Cubic ZrNbMoPd from first principles

This crystal was derived from ZrNbMoIr (F-43m) by replacing Ir by Pd.

Method
Our DFT code relaxed the cell in r2SCAN, with our DFT code's soft PAW datasets, plane waves to 500 eV, Gaussian smearing of 0.1 eV. A copy was also relaxed with the hybrid HSE06 (our DFT code).

Computing times, on virtual CPUs of a shared AMD EPYC server
Method | k-points | One run
r2SCAN (our DFT code) | 10×10×10 | 28 s on 1 CPU
TM (VASP) | 10×10×10 | not given
SCAN (VASP) | 10×10×10 | not given
HSE06 (our DFT code) | 8×8×8 | 35 s on 4 CPUs
One run is the wall time to compute the 4-atom cell from scratch, at fixed geometry with those k-points, plus any analysis of its bands, orbitals and charges, which differs between methods.

The plasma energy is the unscreened one, from the bands' slopes on the Fermi surface, which was sampled on a fine grid of its own, and not on the k-mesh. It is not the plasmon's energy, which is shifted by transitions between bands. Among metals that have been measured, Drude fits to optical data mostly come within 10% of such values for simple and noble metals. They are up to about 40% lower for transition metals and their compounds, and lower still for strongly correlated ones. The resistivity is only the part that phonons cause in a perfect, ordered crystal, by the Boltzmann equation with harmonic phonons and no thermal expansion. In tests, half of 74 compounds measured 1.1 to 2 times r2SCAN's value, or 1.2 to 2.1 times PBEsol's, in part from their defects. A quarter measured more, carbides often several times as much, and a few about a third less than was computed. HSE06 tends to make a metal's bands too wide and its moments too large, so a GGA is often nearer to measurement.

Structure
The crystal is cubic (F-43m). Its primitive cell in POSCAR format:
ZrNbMoPd
1.0
0 3.2681 3.2681
3.2681 0 3.2681
3.2681 3.2681 0
Zr Nb Mo Pd
1 1 1 1
Direct
0 0 0
0.5 0.5 0.5
0.75 0.75 0.75
0.25 0.25 0.25

Properties
Method | Formation energy (eV/atom) | Volume per atom (Å³) | Resistivity from phonons at 300 K (mean over directions), in μΩ cm | Drude plasma energy (mean over directions), in eV
r2SCAN | −0.213 | 17.45 | 26.9 | 4.42
HSE06 | −0.237 | 17.27 | n/a | n/a

It has no band gap in r2SCAN. It has none in HSE06 either.

Stability
At 0 K, r2SCAN finds no imaginary vibration in a supercell of 256 atoms.